Crystal record: SnPbSi (C2/m)

This crystal was built from SnGeSi (C2/m; itself made from Ge by substitution) by replacing Ge by Pb.

VASP relaxed the cell in PBEsol, with PBE PAW potentials (Si, Sn_d, Pb_d), a 520 eV cutoff, Gaussian smearing of 0.1 eV. That geometry also served for LAK (VASP).

Computing times, on virtual CPUs of a shared server
Method | k-points | One run
PBEsol (VASP) | 10×8×10 | 3.8 min on 6 CPUs
LAK (VASP) | 10×8×10 | 7.3 min on 16 CPUs
One run is the wall time to compute the 6-atom cell from scratch, at fixed geometry with those k-points, plus any analysis of its bands, orbitals and charges, which differs between methods.

The cell's proportions changed by 55% as it relaxed. A machine-learned potential finds that this structure, once disturbed, distorts and gains at least 29 meV per atom. The density of states is a broadened average over interpolated bands, and can be 20% or more from the value at the Fermi level itself.

The crystal is monoclinic (C2/m). Its primitive cell in POSCAR format:
SnPbSi
1.0
0 3.6117 0
-2.4112 0 4.8266
8.8235 -1.8058 1.094
Si Pb Sn
2 2 2
Direct
0.7413 0.3585 0.4826
0.2587 0.6415 0.5174
0.9046 0.4413 0.8091
0.0954 0.5587 0.1909
0.5907 0.0325 0.1815
0.4093 0.9675 0.8185

Formation energy (eV/atom): PBEsol gives 0.243
Volume per atom (Å³): PBEsol gives 27.22
Density of states at E_F (states/eV per atom): PBEsol gives 0.40, LAK gives 0.33

It has no band gap in PBEsol. The machine-learned potential PET-OMat-S has no result, as it relaxes the crystal to another structure.

At 0 K, local-orbital LDA in the program CP2K finds no imaginary vibration at the zone centre. In PBEsol it is unstable against its elements.